Relaxed structures: ScIn2Ga2N5

In ScIn2Ga2N5, every In atom was replaced by Al or Y. Each began in the structure of ScIn2Ga2N5, and the atoms and the lattice relaxed within its symmetry.

ScIn2Ga2N5 (Imm2), relaxed in vdW-DF-C09 (SIESTA):
{"group": "Imm2", "cell": {"a": 3.385, "b": 3.392, "c": 24.025}, "sites": [["Ga", "2a", 0, 0, 0.1986], ["Ga", "2a", 0, 0, 0.9993], ["In", "2a", 0, 0, 0.5991], ["In", "2a", 0, 0, 0.7983], ["N", "2b", 0, 0.5, 0.155], ["N", "2b", 0, 0.5, 0.3546], ["N", "2b", 0, 0.5, 0.5437], ["N", "2b", 0, 0.5, 0.7426], ["N", "2b", 0, 0.5, 0.9547], ["Sc", "2a", 0, 0, 0.4042]]}

ScAl2Ga2N5 (Imm2), relaxed in r2SCAN (VASP):
{"group": "Imm2", "cell": {"a": 3.198, "b": 3.199, "c": 22.656}, "sites": [["Al", "2a", 0, 0, 0.206], ["Al", "2a", 0, 0, 0.3975], ["Ga", "2a", 0, 0, 0.8019], ["Ga", "2a", 0, 0, 0.9932], ["N", "2b", 0, 0.5, 0.1597], ["N", "2b", 0, 0.5, 0.3522], ["N", "2b", 0, 0.5, 0.5435], ["N", "2b", 0, 0.5, 0.7519], ["N", "2b", 0, 0.5, 0.943], ["Sc", "2a", 0, 0, 0.6012]]}

ScAl2Ga2N5 (Imm2), relaxed in vdW-DF-C09 (SIESTA):
{"group": "Imm2", "cell": {"a": 3.211, "b": 3.211, "c": 22.715}, "sites": [["Al", "2a", 0, 0, 0.2053], ["Al", "2a", 0, 0, 0.3977], ["Ga", "2a", 0, 0, 0.8017], ["Ga", "2a", 0, 0, 0.9939], ["N", "2b", 0, 0.5, 0.1584], ["N", "2b", 0, 0.5, 0.3521], ["N", "2b", 0, 0.5, 0.5446], ["N", "2b", 0, 0.5, 0.7515], ["N", "2b", 0, 0.5, 0.9436], ["Sc", "2a", 0, 0, 0.6012]]}

ScY2Ga2N5 (Imm2), relaxed in r2SCAN (VASP):
{"group": "Imm2", "cell": {"a": 3.466, "b": 3.473, "c": 24.279}, "sites": [["Ga", "2a", 0, 0, 0.0021], ["Ga", "2a", 0, 0, 0.8018], ["N", "2b", 0, 0.5, 0.143], ["N", "2b", 0, 0.5, 0.3445], ["N", "2b", 0, 0.5, 0.5442], ["N", "2b", 0, 0.5, 0.7589], ["N", "2b", 0, 0.5, 0.9593], ["Sc", "2a", 0, 0, 0.593], ["Y", "2a", 0, 0, 0.2013], ["Y", "2a", 0, 0, 0.4019]]}

ScY2Ga2N5 (Imm2), relaxed in vdW-DF-C09 (SIESTA):
{"group": "Imm2", "cell": {"a": 3.468, "b": 3.479, "c": 24.21}, "sites": [["Ga", "2b", 0, 0.5, 0.0026], ["Ga", "2b", 0, 0.5, 0.8014], ["N", "2a", 0, 0, 0.1426], ["N", "2a", 0, 0, 0.345], ["N", "2a", 0, 0, 0.5456], ["N", "2a", 0, 0, 0.7577], ["N", "2a", 0, 0, 0.9589], ["Sc", "2b", 0, 0.5, 0.5936], ["Y", "2b", 0, 0.5, 0.2005], ["Y", "2b", 0, 0.5, 0.402]]}

ScY2Ga2N5 (Imm2), held on the lattice of ScIn2Ga2N5, relaxed in PBEsol (VASP):
{"group": "Imm2", "cell": {"a": 3.36, "b": 3.367, "c": 23.885}, "sites": [["Ga", "2b", 0, 0.5, 0.1983], ["Ga", "2b", 0, 0.5, 0.9978], ["N", "2a", 0, 0, 0.1559], ["N", "2a", 0, 0, 0.3571], ["N", "2a", 0, 0, 0.5406], ["N", "2a", 0, 0, 0.7411], ["N", "2a", 0, 0, 0.9558], ["Sc", "2b", 0, 0.5, 0.4066], ["Y", "2b", 0, 0.5, 0.598], ["Y", "2b", 0, 0.5, 0.7988]]}

ScY2Ga2N5 (Imm2), held on the lattice of ScIn2Ga2N5, relaxed in r2SCAN (VASP):
{"group": "Imm2", "cell": {"a": 3.372, "b": 3.378, "c": 23.968}, "sites": [["Ga", "2b", 0, 0.5, 0.1982], ["Ga", "2b", 0, 0.5, 0.9979], ["N", "2a", 0, 0, 0.156], ["N", "2a", 0, 0, 0.3571], ["N", "2a", 0, 0, 0.5404], ["N", "2a", 0, 0, 0.7407], ["N", "2a", 0, 0, 0.9562], ["Sc", "2b", 0, 0.5, 0.4069], ["Y", "2b", 0, 0.5, 0.5981], ["Y", "2b", 0, 0.5, 0.7985]]}

ScY2Ga2N5 (Imm2), held on the lattice of ScIn2Ga2N5, relaxed in vdW-DF-C09 (SIESTA):
{"group": "Imm2", "cell": {"a": 3.385, "b": 3.392, "c": 24.025}, "sites": [["Ga", "2a", 0, 0, 0.1985], ["Ga", "2a", 0, 0, 0.9975], ["N", "2b", 0, 0.5, 0.1554], ["N", "2b", 0, 0.5, 0.3573], ["N", "2b", 0, 0.5, 0.5409], ["N", "2b", 0, 0.5, 0.7419], ["N", "2b", 0, 0.5, 0.9549], ["Sc", "2a", 0, 0, 0.4063], ["Y", "2a", 0, 0, 0.598], ["Y", "2a", 0, 0, 0.7992]]}
